Computed properties of Ni2AgCuSn4 (P-3m1)

This crystal was built from Ni2AuCuSn4 (P-3m1; itself made from NiAuSn2 by substitution) by replacing Au by Pd, then replacing Pd by Ag.

The geometry is from r2SCAN (our DFT code, 500 eV cutoff) under symmetry constraints. Values from the hybrid HSE06 (our DFT code), PBEsol (our DFT code) and the machine-learned potential SevenNet-l3i5 follow a separate relaxation.

Computing times, on virtual CPUs of a shared AMD EPYC server
Method | k-points | One run
r2SCAN (our DFT code) | 10×10×4 | 68 s on 1 CPU
PBEsol (our DFT code) | 10×10×4 | 38 s on 1 CPU
v2-sregTM (VASP) | 10×10×4 | not given
LAK (VASP) | 10×10×4 | not given
HSE06 (our DFT code) | 8×8×3 | 43 s on 6 CPUs
SevenNet-l3i5 | n/a | under 1 s on 1 CPU
One run is the wall time to compute the 8-atom cell from scratch, at fixed geometry with those k-points, plus any analysis of its bands, orbitals and charges, which differs between methods.

The properties listed below are for a state with no moment on Ni. HSE06 tends to make a metal's bands too wide and its moments too large, so a GGA is often nearer to measurement. The density of states is a broadened average over interpolated bands, and can be 20% or more from the value at the Fermi level itself.

Formation energy (eV/atom): r2SCAN gives −0.086, HSE06 gives −0.134, PBEsol gives −0.177, SevenNet-l3i5 gives −0.135
Volume per atom (Å³): r2SCAN gives 18.72, HSE06 gives 18.78, PBEsol gives 18.35, SevenNet-l3i5 gives 19.38
Bulk modulus (GPa): r2SCAN gives 99, HSE06 gives 94, PBEsol gives 104, SevenNet-l3i5 gives 78
Density of states at E_F (states/eV per atom): r2SCAN gives 0.39, HSE06 gives 0.29, PBEsol gives 0.41
Shear modulus (GPa): r2SCAN gives 39, PBEsol gives 39, SevenNet-l3i5 gives 23
Debye temperature from elasticity (K): r2SCAN gives 270, PBEsol gives 270, SevenNet-l3i5 gives 208

It has no band gap in r2SCAN, and the states at the Fermi level are mainly Sn p and Ni d. It has none in HSE06 either.

At 0 K, PBEsol finds no imaginary vibration at the zone centre.

data_Ni2AgCuSn4
_symmetry_space_group_name_H-M 'P-3m1'
_symmetry_Int_Tables_number 164
_cell_length_a 4.059
_cell_length_b 4.059
_cell_length_c 10.497
_cell_angle_alpha 90
_cell_angle_beta 90
_cell_angle_gamma 120
loop_
_atom_site_label
_atom_site_fract_x
_atom_site_fract_y
_atom_site_fract_z
Ni1 0 0 0.2396
Cu1 0 0 0
Sn1 0.6667 0.3333 0.1276
Sn2 0.3333 0.6667 0.3446
Ag1 0 0 0.5